Relaxed structures: YSc3Al4N8

One point defect at a time was put into YSc3Al4N8: N vacancy (site 6 of 8); Al vacancy (site 4 of 4); O interstitial. The perfect cell has 48 atoms. Its lattice was held, and the atoms relaxed.

YSc3Al4N8 (Cm), relaxed in r2SCAN:
{"group": "Cm", "cell": {"a": 9.757, "b": 4.475, "c": 8.481, "beta": 115.82}, "sites": [["Al", "2a", 0.0011, 0.5, 0.2445], ["Al", "2a", 0.2471, 0.5, 0.6284], ["Al", "2a", 0.2594, 0, 0.8822], ["Al", "2a", 0.4905, 0.5, 0.9946], ["N", "2a", 0.0028, 0, 0.7728], ["N", "2a", 0.0059, 0.5, 0.4935], ["N", "2a", 0.234, 0.5, 0.3765], ["N", "2a", 0.2568, 0, 0.1167], ["N", "2a", 0.2574, 0.5, 0.8666], ["N", "2a", 0.2585, 0, 0.6423], ["N", "2a", 0.493, 0, 0.0081], ["N", "2a", 0.499, 0.5, 0.2282], ["Sc", "2a", 0.2456, 0, 0.3666], ["Sc", "2a", 0.2486, 0.5, 0.1156], ["Sc", "2a", 0.4999, 0, 0.7603], ["Y", "2a", 0.0005, 0, 0.5029]]}

YSc3Al4N8 (Cm), relaxed in PBEsol:
{"group": "Cm", "cell": {"a": 9.707, "b": 4.454, "c": 8.471, "beta": 115.8}, "sites": [["Al", "2a", 0.0066, 0, 0.0037], ["Al", "2a", 0.2419, 0.5, 0.1189], ["Al", "2a", 0.2508, 0, 0.3709], ["Al", "2a", 0.4994, 0, 0.7552], ["N", "2a", 0.0015, 0, 0.7706], ["N", "2a", 0.0069, 0.5, 0.9922], ["N", "2a", 0.2413, 0.5, 0.3588], ["N", "2a", 0.2429, 0, 0.133], ["N", "2a", 0.2459, 0.5, 0.8838], ["N", "2a", 0.2656, 0, 0.624], ["N", "2a", 0.4961, 0, 0.5061], ["N", "2a", 0.4975, 0.5, 0.2287], ["Sc", "2a", 0.2515, 0, 0.8842], ["Sc", "2a", 0.2535, 0.5, 0.6323], ["Sc", "2a", 0.4995, 0, 0.24], ["Y", "2a", 0.4991, 0.5, 0.4976]]}

YSc3Al4N8 (Cm), relaxed in r2SCAN+D3(BJ):
{"group": "Cm", "cell": {"a": 9.713, "b": 4.454, "c": 8.46, "beta": 115.86}, "sites": [["Al", "2a", 0.0007, 0.5, 0.2444], ["Al", "2a", 0.2477, 0.5, 0.6287], ["Al", "2a", 0.259, 0, 0.8818], ["Al", "2a", 0.4914, 0.5, 0.9952], ["N", "2a", 0.0031, 0, 0.7727], ["N", "2a", 0.0058, 0.5, 0.4934], ["N", "2a", 0.2338, 0.5, 0.3765], ["N", "2a", 0.2559, 0, 0.1164], ["N", "2a", 0.2576, 0.5, 0.8666], ["N", "2a", 0.2587, 0, 0.6421], ["N", "2a", 0.4928, 0, 0.0081], ["N", "2a", 0.4987, 0.5, 0.2283], ["Sc", "2a", 0.0004, 0.5, 0.7603], ["Sc", "2a", 0.2457, 0, 0.3672], ["Sc", "2a", 0.2484, 0.5, 0.1157], ["Y", "2a", 0.0004, 0, 0.5027]]}

A neutral N vacancy (site 6 of 8) in YSc3Al4N8 (Cm), 48-atom cell, relaxed in r2SCAN:
47
Lattice="-4.8778 -6.7127 -0.0797 -4.8778 6.7127 -0.0797 3.8182 0 -7.5724" pbc="T T T"
N -1.164 -4.47 -7.578
N -1.153 0 -7.601
N -1.164 4.47 -7.578
Sc -3.959 -2.243 -6.808
N -3.908 0 -6.828
Sc 0.954 0 -6.807
Sc -3.959 2.243 -6.808
N 1.004 -2.229 -6.721
N 1.004 2.229 -6.721
N -1.928 -2.124 -5.923
Al -2.095 0 -5.871
N -1.928 2.124 -5.923
Al -1.999 -4.567 -5.795
N 2.928 0 -5.837
Al -1.999 4.567 -5.795
Sc -4.943 0 -4.891
Sc -0.078 -2.294 -4.823
N -5.101 -2.238 -4.842
N -5.101 2.238 -4.842
Sc -0.078 2.294 -4.823
N -2.878 -4.483 -3.927
Y -2.969 -2.237 -3.853
Y -7.859 0 -3.894
N -2.85 0 -3.915
Y -2.969 2.237 -3.853
N -2.878 4.483 -3.927
Al -5.924 -2.231 -2.934
Al -5.924 2.231 -2.934
N -0.984 -2.227 -2.753
N -5.877 0 -2.829
Al -1.083 0 -2.807
N -0.984 2.227 -2.753
Sc -3.958 -4.464 -1.894
N -8.823 0 -1.853
Sc -3.962 0 -1.914
Sc -3.958 4.464 -1.894
N -3.981 -2.237 -1.802
N -3.981 2.237 -1.802
N -6.726 -2.259 -1.13
N -6.726 2.259 -1.13
Al -6.797 0 -1.026
N -1.844 0 -1.042
Al -1.888 -2.279 -0.927
Al -1.888 2.279 -0.927
Al -4.939 -2.213 -0.116
Al -4.939 2.213 -0.116
Al -0.031 0 -0.026

A neutral N vacancy (site 6 of 8) in YSc3Al4N8 (Cm), 48-atom cell, relaxed in PBEsol:
47
Lattice="-4.8532 -6.6813 -0.0756 -4.8532 6.6813 -0.0756 3.8052 0 -7.5682" pbc="T T T"
N -1.15 -4.449 -7.575
N -1.134 0 -7.586
N -1.15 4.449 -7.575
Sc -3.935 -2.231 -6.799
N -3.897 0 -6.819
Sc 0.958 0 -6.8
Sc -3.935 2.231 -6.799
N 0.979 -2.219 -6.72
N 0.979 2.219 -6.72
N -1.921 -2.139 -5.905
N -1.921 2.139 -5.905
Al -1.991 -4.517 -5.787
Al -2.072 0 -5.848
N 2.91 0 -5.826
Al -1.991 4.517 -5.787
Sc -4.912 0 -4.882
Sc -0.069 -2.289 -4.809
N -5.065 -2.229 -4.838
N -5.065 2.229 -4.838
Sc -0.069 2.289 -4.809
N -2.882 -4.461 -3.917
Y -7.804 0 -3.889
N -2.856 0 -3.908
N -2.882 4.461 -3.917
Y -2.95 -2.226 -3.848
Y -2.95 2.226 -3.848
Al -5.876 -2.224 -2.92
Al -5.876 2.224 -2.92
N -0.972 -2.224 -2.758
N -5.84 0 -2.829
Al -1.051 0 -2.804
N -0.972 2.224 -2.758
Sc -3.93 -4.445 -1.892
N -8.791 0 -1.865
Sc -3.933 0 -1.911
Sc -3.93 4.445 -1.892
N -3.953 -2.226 -1.805
N -3.953 2.226 -1.805
N -6.694 -2.24 -1.12
N -6.694 2.24 -1.12
Al -6.758 0 -1.02
N -1.842 0 -1.04
Al -1.889 -2.265 -0.935
Al -1.889 2.265 -0.935
Al -4.89 -2.211 -0.097
Al -4.89 2.211 -0.097
Al -0.021 0 -0.017

A neutral N vacancy (site 6 of 8) in YSc3Al4N8 (Cm), 48-atom cell, relaxed in r2SCAN+D3(BJ):
47
Lattice="-4.8557 -6.6809 -0.0752 -4.8557 6.6809 -0.0752 3.8076 0 -7.5546" pbc="T T T"
N -1.154 -4.447 -7.558
N -1.142 0 -7.576
N -1.154 4.447 -7.558
Sc -3.938 -2.233 -6.786
N -3.89 0 -6.808
Sc 0.95 0 -6.784
Sc -3.938 2.233 -6.786
N 0.996 -2.219 -6.706
N 0.996 2.219 -6.706
N -1.917 -2.124 -5.904
N -1.917 2.124 -5.904
Al -1.988 -4.533 -5.779
Al -2.077 0 -5.848
N 2.918 0 -5.823
Al -1.988 4.533 -5.779
Sc -4.918 0 -4.873
Sc -0.074 -2.28 -4.805
N -5.075 -2.228 -4.824
N -5.075 2.228 -4.824
Sc -0.074 2.28 -4.805
N -2.863 -4.461 -3.913
Y -7.821 0 -3.882
N -2.831 0 -3.905
N -2.863 4.461 -3.913
Y -2.953 -2.226 -3.841
Y -2.953 2.226 -3.841
Al -5.89 -2.218 -2.918
Al -5.89 2.218 -2.918
N -5.847 0 -2.817
Al -1.066 0 -2.795
N -0.975 -2.214 -2.745
N -0.975 2.214 -2.745
Sc -3.933 -4.444 -1.886
Sc -3.936 0 -1.904
Sc -3.933 4.444 -1.886
N -3.958 -2.226 -1.794
N -8.788 0 -1.846
N -3.958 2.226 -1.794
N -6.693 -2.245 -1.121
N -6.693 2.245 -1.121
Al -6.763 0 -1.017
N -1.836 0 -1.037
Al -1.882 -2.264 -0.926
Al -1.882 2.264 -0.926
Al -4.909 -2.208 -0.107
Al -4.909 2.208 -0.107
Al -0.029 0 -0.023

A neutral Al vacancy (site 4 of 4) in YSc3Al4N8 (Cm), 48-atom cell, spin-polarized, relaxed in r2SCAN:
47
Lattice="-4.8778 -6.7127 -0.0797 -4.8778 6.7127 -0.0797 3.8182 0 -7.5724" pbc="T T T"
N -1.173 -4.533 -7.612
N -1.146 0 -7.643
N -1.173 4.533 -7.612
N -4.093 0 -6.935
Sc -3.918 -2.203 -6.833
N 0.911 -2.222 -6.78
Sc -3.918 2.203 -6.833
N 0.911 2.222 -6.78
Sc 0.896 0 -6.705
N -1.933 -2.478 -5.945
N -1.933 2.478 -5.945
Al -1.945 -4.479 -5.8
N 2.911 0 -5.824
Al -1.945 4.479 -5.8
Sc -4.903 0 -4.952
Sc -0.075 -2.242 -4.863
Sc -0.075 2.242 -4.863
N -5.062 -2.204 -4.839
N -5.062 2.204 -4.839
N -0.132 0 -4.658
N -2.903 -4.471 -3.91
Y -2.936 -2.205 -3.909
Y -7.796 0 -3.9
Y -2.936 2.205 -3.909
N -2.903 4.471 -3.91
N -2.938 0 -3.692
Al -5.875 -2.269 -2.895
Al -5.875 2.269 -2.895
N -5.879 0 -2.784
Al -1.025 0 -2.822
N -1.002 -2.295 -2.741
N -1.002 2.295 -2.741
Sc -3.957 -4.467 -1.911
Sc -3.928 0 -1.901
Sc -3.957 4.467 -1.911
N -4.017 -2.245 -1.828
N 0.771 0 -1.807
N -4.017 2.245 -1.828
N -6.739 -2.211 -1.122
N -6.739 2.211 -1.122
N -1.878 0 -1.018
Al -1.891 -2.209 -0.925
Al -6.735 0 -0.938
Al -1.891 2.209 -0.925
Al -4.909 -2.212 -0.085
Al -4.909 2.212 -0.085
Al -0.033 0 -0.027

A neutral Al vacancy (site 4 of 4) in YSc3Al4N8 (Cm), 48-atom cell, spin-polarized, relaxed in PBEsol (doubtful):
47
Lattice="-4.8532 -6.6813 -0.0756 -4.8532 6.6813 -0.0756 3.8052 0 -7.5682" pbc="T T T"
N -1.155 -4.524 -7.61
Al -1.081 -2.181 -7.639
N -1.121 0 -7.641
Al -1.081 2.181 -7.639
N -1.155 4.524 -7.61
N -4.052 0 -6.905
Sc -3.894 -2.203 -6.815
N 0.906 -2.208 -6.763
Sc -3.894 2.203 -6.815
N 0.906 2.208 -6.763
Sc 0.84 0 -6.68
N -1.933 -2.481 -5.926
N -1.933 2.481 -5.926
Al -1.948 -4.467 -5.801
N 2.898 0 -5.82
Al -1.948 4.467 -5.801
Sc -4.869 0 -4.938
N -5.025 -2.194 -4.835
Sc -0.079 -2.214 -4.848
N -5.025 2.194 -4.835
Sc -0.079 2.214 -4.848
N -0.105 0 -4.678
N -2.887 -4.452 -3.882
Y -2.921 -2.2 -3.907
Y -7.755 0 -3.897
Y -2.921 2.2 -3.907
N -2.887 4.452 -3.882
N -2.926 0 -3.698
Al -5.843 -2.248 -2.899
Al -1.011 0 -2.851
Al -5.843 2.248 -2.899
N -0.985 -2.264 -2.752
N -5.829 0 -2.792
N -0.985 2.264 -2.752
Sc -3.927 -4.445 -1.901
Sc -3.905 0 -1.893
Sc -3.927 4.445 -1.901
N -3.975 -2.237 -1.821
N 0.809 0 -1.789
N -3.975 2.237 -1.821
N -6.7 -2.205 -1.113
N -6.7 2.205 -1.113
N -1.866 0 -1.02
Al -1.897 -2.188 -0.935
Al -6.706 0 -0.936
Al -1.897 2.188 -0.935
Al -0.046 0 -0.03

A neutral Al vacancy (site 4 of 4) in YSc3Al4N8 (Cm), 48-atom cell, spin-polarized, relaxed in r2SCAN+D3(BJ):
47
Lattice="-4.8557 -6.6809 -0.0752 -4.8557 6.6809 -0.0752 3.8076 0 -7.5546" pbc="T T T"
N -1.161 -4.504 -7.592
N -1.14 0 -7.619
N -1.161 4.504 -7.592
N -4.067 0 -6.907
Sc -3.898 -2.191 -6.808
N 0.918 -2.212 -6.756
Sc -3.898 2.191 -6.808
N 0.918 2.212 -6.756
Sc 0.891 0 -6.685
N -1.921 -2.463 -5.927
N -1.921 2.463 -5.927
Al -1.942 -4.463 -5.787
N 2.9 0 -5.811
Al -1.942 4.463 -5.787
Sc -4.876 0 -4.929
N -5.037 -2.193 -4.821
Sc -0.073 -2.231 -4.846
N -5.037 2.193 -4.821
Sc -0.073 2.231 -4.846
N -0.132 0 -4.647
N -2.882 -4.45 -3.894
Y -2.919 -2.193 -3.898
Y -7.76 0 -3.885
Y -2.919 2.193 -3.898
N -2.882 4.45 -3.894
N -2.921 0 -3.678
Al -5.847 -2.256 -2.887
Al -5.847 2.256 -2.887
N -5.848 0 -2.774
Al -1.016 0 -2.812
N -0.99 -2.281 -2.736
N -0.99 2.281 -2.736
Sc -3.932 -4.445 -1.902
Sc -3.905 0 -1.889
Sc -3.932 4.445 -1.902
N -3.984 -2.234 -1.816
N 0.785 0 -1.796
N -3.984 2.234 -1.816
N -6.704 -2.205 -1.114
N -6.704 2.205 -1.114
N -1.864 0 -1.012
Al -1.89 -2.204 -0.927
Al -6.716 0 -0.937
Al -1.89 2.204 -0.927
Al -4.888 -2.208 -0.082
Al -4.888 2.208 -0.082
Al -0.036 0 -0.027

A neutral O interstitial in YSc3Al4N8 (Cm), 48-atom cell, relaxed in r2SCAN:
49
Lattice="-4.8778 -6.7127 -0.0797 -4.8778 6.7127 -0.0797 3.8182 0 -7.5724" pbc="T T T"
N -1.165 -4.379 -7.611
N -1.197 0.146 -7.583
N -1.151 4.522 -7.598
N -4.08 0.009 -6.947
Sc -3.974 -2.218 -6.82
Sc -3.949 2.195 -6.814
N 1.018 -2.232 -6.717
Sc 0.983 -0.018 -6.733
N 1.011 2.266 -6.718
N -1.922 -2.194 -5.961
N -2 -6.597 -5.928
Al -1.795 -0.191 -5.885
N -1.936 2.375 -5.927
Al -2.009 -4.462 -5.818
Al -1.993 4.338 -5.804
Sc -5.1 0.003 -4.975
Sc -0.031 -2.289 -4.836
N -5.126 -2.226 -4.833
Sc -0.067 2.246 -4.838
N -5.12 2.276 -4.848
N -0.217 -0.015 -4.738
N -3.078 0.003 -4.594
N -2.911 -4.424 -3.913
Y -2.976 2.14 -3.853
N -2.902 4.433 -3.905
Y -2.998 -2.167 -3.84
Y 1.897 -0.012 -3.779
O -2.555 0.009 -3.231
Al -5.974 2.232 -2.958
Al -5.958 -2.371 -2.946
N -5.867 0.17 -2.847
N -0.971 -2.22 -2.728
Al -0.83 -0.182 -2.673
N -0.99 2.378 -2.737
Sc -3.963 -4.45 -1.917
Sc -3.919 4.387 -1.902
N -3.995 -2.202 -1.792
Sc -4.076 -0.005 -1.79
N 0.877 0.007 -1.769
N -3.929 2.239 -1.762
N -6.738 -2.093 -1.142
N -6.747 2.327 -1.131
Al -6.841 -0.053 -1.033
N -1.785 0.055 -0.963
Al -1.882 -2.314 -0.904
Al -1.895 2.1 -0.931
Al -4.983 -2.397 -0.152
Al -4.954 2.227 -0.107
Al -4.889 6.631 -0.085

A neutral O interstitial in YSc3Al4N8 (Cm), 48-atom cell, relaxed in r2SCAN+D3(BJ):
49
Lattice="-4.8557 -6.6809 -0.0752 -4.8557 6.6809 -0.0752 3.8076 0 -7.5546" pbc="T T T"
N -1.153 -4.369 -7.587
N -1.178 0.134 -7.564
N -1.141 4.495 -7.577
N -4.043 0.008 -6.914
Sc -3.951 -2.208 -6.795
Sc -3.926 2.186 -6.79
N 1.005 -2.225 -6.706
Sc 0.973 -0.016 -6.716
N 1 2.253 -6.705
N -1.91 -2.191 -5.939
Al -1.803 -0.176 -5.874
N -1.925 2.354 -5.909
Al -1.999 -4.435 -5.799
N 2.867 0.104 -5.837
Al -1.985 4.324 -5.788
Sc -5.076 0.002 -4.951
Sc -0.03 -2.275 -4.818
N -5.101 -2.217 -4.818
Sc -0.064 2.236 -4.819
N -5.096 2.263 -4.832
N -0.219 -0.014 -4.725
N -3.064 0.004 -4.571
N -2.894 -4.405 -3.9
N -2.886 4.415 -3.892
Y -2.981 -2.157 -3.83
Y 1.891 -0.011 -3.773
Y -2.961 2.133 -3.841
O -2.537 0.008 -3.217
Al -5.922 -2.352 -2.93
Al -5.935 2.228 -2.941
N -5.835 0.15 -2.835
N -0.962 -2.215 -2.725
Al -0.818 -0.167 -2.666
N -0.98 2.355 -2.731
Sc -3.936 -4.428 -1.906
Sc -3.896 4.371 -1.893
N -3.964 -2.195 -1.784
Sc -4.048 -0.006 -1.783
N 0.883 0.007 -1.762
N -3.912 2.227 -1.759
N -6.704 -2.097 -1.13
N -6.714 2.304 -1.121
Al -6.81 -0.044 -1.027
N -1.776 0.049 -0.957
Al -1.878 -2.29 -0.906
Al -1.89 2.105 -0.931
Al -4.947 -2.378 -0.14
Al -4.921 2.225 -0.1
Al -4.867 6.61 -0.08
